Trigonal NaLiMgC2S6 from first principles

NaLiMgC2S6 was derived from Na2MgC2O6 (R-3) by replacing 50% of the Na by Li in an ordered pattern, then replacing O by S.

The geometry is from PBE (VASP, 520 eV cutoff) under symmetry constraints. Single-point runs followed with the hybrid HSE06@PBE (GPAW). Values from the machine-learned potential SevenNet-0 follow a separate relaxation.

Computing times, on virtual CPUs of a shared server
Method | k-points | One run
PBE (VASP) | 5×5×5 | not given
TPSS (VASP) | 5×5×5 | not given
HSE06@PBE (GPAW) | 3×3×3 | 4.2 min on 4 CPUs
SevenNet-0 | n/a | under 1 s on 1 CPU
One run is the wall time to compute the 11-atom cell from scratch, at fixed geometry with those k-points, plus any analysis of its bands, orbitals and charges, which differs between methods.

An atom moved by 0.9 Å as the cell relaxed, so its bonds may not be those that it was built with. The formation energy's elemental references include diamond-cubic C and the S8 molecule.

The crystal is trigonal (R3). Its primitive cell in POSCAR format:
NaLiMgC2S6
1.0
3.0207 -5.2319 0
-3.0207 -5.2319 0
0 3.488 -7.2257
C S Li Na Mg
2 6 1 1 1
Direct
0.4149 0.4149 0.2447
0.6065 0.6065 0.8196
0.3303 0.5937 0.8222
0.5937 0.8983 0.8222
0.8983 0.3303 0.8222
0.7203 0.3744 0.2499
0.1551 0.7203 0.2499
0.3744 0.1551 0.2499
0.7229 0.7229 0.1686
0.1849 0.1849 0.5547
0.9987 0.9987 0.9961

Na has 6 S at 2.87 to 2.98 Å; Li has 1 C at 2.52 and 3 S at 2.44 Å; Mg has 6 S at 2.56 to 2.72 Å.

At 0 K, SevenNet-0 finds it unstable against strain.

Band gap (eV): PBE gives 0.84, HSE06@PBE gives 1.81
Formation energy (eV/atom): PBE gives −0.426, SevenNet-0 gives −0.413
Volume per atom (Å³): PBE gives 20.76, SevenNet-0 gives 21.21
Harmonic-mean electron mass (m_e): PBE gives 0.772
Harmonic-mean hole mass (m_e): PBE gives 1.35

In PBE the gap is indirect; the valence edge is mainly S p; the conduction edge is mainly C p and S p.